Zr2Ti2PdAu (I-4m2)

Zr2Ti2PdAu was modelled from Zr4PdAu (P4/mmm) by replacing 50% of the Zr by Ti in an ordered pattern.

Structure relaxed by r2SCAN in our DFT code. Relaxed separately: the hybrid HSE06 (our DFT code) and PBEsol (our DFT code).

Computing times, on virtual CPUs of a shared AMD EPYC server
Method | k-points | One run
r2SCAN (our DFT code) | 7×7×7 | 2.4 min on 1 CPU
PBEsol (our DFT code) | 7×7×7 | 1.8 min on 1 CPU
rMS-RPBEl (VASP) | 7×7×7 | not given
r2SCAN+SOC (our DFT code) | 7×7×7 | 2.9 min on 2 CPUs
HISS (our DFT code) | 7×7×7 | 61 s on 16 CPUs
HSE06 (our DFT code) | 7×7×7 | 53 s on 16 CPUs
One run is the wall time to compute the 12-atom cell from scratch, at fixed geometry with those k-points, plus any analysis of its bands, orbitals and charges, which differs between methods.

HSE06 tends to make a metal's bands too wide and its moments too large, so a GGA is often nearer to measurement. The density of states is a broadened average over interpolated bands, and can be 20% or more from the value at the Fermi level itself.

The crystal is tetragonal (I-4m2). Its primitive cell in extended XYZ format, in Å:
12
Lattice="0 -3.1943 3.1943 0 -3.1943 -3.1943 10.9567 3.1943 0" pbc="T T T"
Ti 3.575 0 0
Ti 7.381 -3.194 0
Ti 1.741 -1.597 -1.597
Ti 9.216 -1.597 -1.597
Zr 3.673 -3.194 0
Zr 7.283 0 0
Zr 1.651 -1.597 1.597
Zr 9.306 -1.597 1.597
Pd 0 0 0
Pd 0 -3.194 0
Au 5.478 -1.597 -1.597
Au 5.478 -1.597 1.597

Property | r2SCAN | HSE06 | PBEsol
Formation energy (eV/atom) | −0.414 | −0.429 | −0.404
Volume per atom (Å³) | 18.63 | 18.57 | 18.12
Bulk modulus (GPa) | 134 | n/a | 139
Density of states within 0.4 eV of E_F (states/eV per atom) | 0.69 | 0.50 | 0.76
Shear modulus (GPa) | 39 | n/a | 41
Debye temperature from elasticity (K) | 269 | n/a | 275

It has no band gap in r2SCAN, and the states at the Fermi level are mainly Ti d and Zr d. It has none in HISS or HSE06 either. The force field EAM has no result, as it relaxes the crystal to another structure.

At 0 K, PBEsol finds no imaginary vibration at the zone centre, though the machine-learned potential PET-OMat-S finds a vibration that is very soft or unstable. Its r2SCAN energy of mixing from Zr4PdAu and Ti4PdAu in the P4/mmm structure is +39 meV/atom.